Relaxed structures: Si4C3Ge

In Si4C3Ge, every Si atom was replaced by Sn or Pb. Each began in the structure of Si4C3Ge, and the atoms and the lattice relaxed within its symmetry.

Si4C3Ge (P63mc), unstable to distortion according to a learned potential, relaxed in rev-vdW-DF2 (Quantum ESPRESSO):
{"group": "P6_3mc", "cell": {"a": 3.048, "c": 26.063}, "sites": [["C", "2a", 0, 0, 0.1218], ["C", "2b", "1/3", "2/3", 0.3167], ["C", "2b", "1/3", "2/3", 0.719], ["Ge", "2b", "1/3", "2/3", 0.9381], ["Si", "2a", 0, 0, 0.0486], ["Si", "2b", "1/3", "2/3", 0.2438], ["Si", "2b", "1/3", "2/3", 0.6463], ["Si", "2b", "1/3", "2/3", 0.8417]]}
